Crystal record: Pb2SnSTe2 (P3m1)

The starting structure is that of PbTe (Fm-3m), with 1/3 of the Te replaced by S and 1/3 of the Pb replaced by Sn in one ordered arrangement.

Method
Our DFT code relaxed the cell in r2SCAN, with our DFT code's soft PAW datasets, plane waves to 500 eV, Gaussian smearing of 0.02 eV. A copy was also relaxed with the hybrid HSE06 (VASP), PBEsol (our DFT code) and the machine-learned potential PET-OMat-S.

Computing times, on virtual CPUs of a shared AMD EPYC server
Method | k-points | One run
r2SCAN (our DFT code) | 7×7×3 | 42 s on 1 CPU
r2SCAN (VASP) | 7×7×3 | not given
PBEsol (our DFT code) | 7×7×3 | 32 s on 1 CPU
r2SCAN+rVV10 (our DFT code) | 7×7×3 | 41 s on 1 CPU
TPSSh (VASP) | 4×4×2 | not given
HSE06 (VASP) | 4×4×2 | not given
PET-OMat-S | n/a | under 1 s on 1 CPU
One run is the wall time to compute the 6-atom cell from scratch, at fixed geometry with those k-points, plus any analysis of its bands, orbitals and charges, which differs between methods. Semilocal runs correct the energies, forces and stresses of TPSSh (VASP) and HSE06 (VASP) for a coarse k-mesh, and a single run's time leaves them out.

Spin-orbit coupling is left out of the properties listed below, though the crystal holds Pb and Te. The formation energy's elemental references include the S8 molecule. The HSE06 k-mesh is coarse, which can put its gap about 0.05 eV off.

Structure
Trigonal, P3m1 (No. 156), with a = 4.445 Å, c = 10.985 Å
S 1c (2/3, 1/3, 0.3364)
Sn 1b (1/3, 2/3, 0.1826)
Te 1a (0, 0, 0.0243), 1b (1/3, 2/3, 0.6617)
Pb 1a (0, 0, 0.4667), 1c (2/3, 1/3, 0.8283)

Sn has 3 S at 3.07 and 3 Te at 3.10 Å.

Stability
The polar vibrations of monochalcogenides of Ge, Sn or Pb are sensitive to the pseudopotential, the basis and, with a narrow gap or none, the k-mesh. Under one functional, two programs can differ on them by tens of cm⁻¹, and even on whether the cell is stable, so a difference between methods needn't come from the functional. At 0 K, r2SCAN finds no imaginary vibration at the zone centre, though local-orbital LDA in the program CP2K finds a vibration that is very soft or unstable.

Properties
Property | r2SCAN | HSE06 | PBEsol | PET-OMat-S
Band gap (eV) | 0.66 | 0.74 | 0.21 | n/a
Formation energy (eV/atom) | −0.460 | −0.404 | −0.388 | −0.398
Volume per atom (Å³) | 31.33 | 31.07 | 29.85 | 31.75
Bulk modulus (GPa) | n/a | n/a | 49 | n/a
Harmonic-mean electron mass (m_e) | 0.160 | 0.150 | n/a | n/a
Harmonic-mean hole mass (m_e) | n/a | 0.16 | n/a | n/a

In r2SCAN the gap is nearly direct; the conduction edge is mainly Pb p and Sn p.